Trigonal Sr2CuH6 from first principles

This crystal was modelled from Sr2MgH6 (P-3m1) by replacing Mg by Cu.

We optimised the atoms and lattice with plane-wave PBEsol in VASP, keeping the symmetry. For comparison we relaxed it with the machine-learned potential SevenNet-0, r2SCAN (VASP) and mBEEF (VASP).

Computing times, on virtual CPUs of a shared Intel Xeon server
Method | k-points | One run
PBEsol (VASP) | 7×7×8 | 79 s on 1 CPU
r2SCAN (VASP) | 7×7×8 | 3.1 min on 2 CPUs
mBEEF (VASP) | 7×7×8 | 5.4 min on 2 CPUs
HSE06 (VASP) | 6×6×8 | 2.7 min on 16 CPUs
SevenNet-0 | n/a | under 1 s on 1 CPU
One run is the wall time to compute the 9-atom cell from scratch, at fixed geometry with those k-points, plus any analysis of its bands, orbitals and charges, which differs between methods. HSE06 (VASP) takes its exact exchange from every second k-point along each axis.

A machine-learned potential finds that this structure, once disturbed, distorts and gains at least 7 meV per atom. mBEEF is a meta-GGA that was fitted to molecules, solids and adsorption together. The density of states is a broadened average over interpolated bands, and can be 20% or more from the value at the Fermi level itself.

data_Sr2CuH6
_symmetry_space_group_name_H-M 'P-3m1'
_symmetry_Int_Tables_number 164
_cell_length_a 5.119
_cell_length_b 5.119
_cell_length_c 4.258
_cell_angle_alpha 90
_cell_angle_beta 90
_cell_angle_gamma 120
loop_
_atom_site_label
_atom_site_fract_x
_atom_site_fract_y
_atom_site_fract_z
H1 0.1628 0.3256 0.2249
Cu1 0 0 0
Sr1 0.6667 0.3333 0.2582

Property | PBEsol | SevenNet-0 | r2SCAN | mBEEF
Formation energy (eV/atom) | −0.347 | −0.348 | −0.349 | −0.274
Volume per atom (Å³) | 10.74 | 12.03 | 11.10 | 11.59
Bulk modulus (GPa) | 54 | 50 | 53 | n/a
Density of states at E_F (states/eV per atom) | 0.19 | n/a | 0.21 | 0.23
Shear modulus (GPa) | 35 | 21 | n/a | n/a
Debye temperature from elasticity (K) | 433 | 342 | n/a | n/a
Highest phonon at Γ (cm⁻¹) | n/a | 1362 | 1260 | n/a

It has no band gap in PBEsol, and the states at the Fermi level are mainly Cu d and H s. It has none in HSE06 either.

At 0 K, r2SCAN finds no imaginary vibration at the zone centre.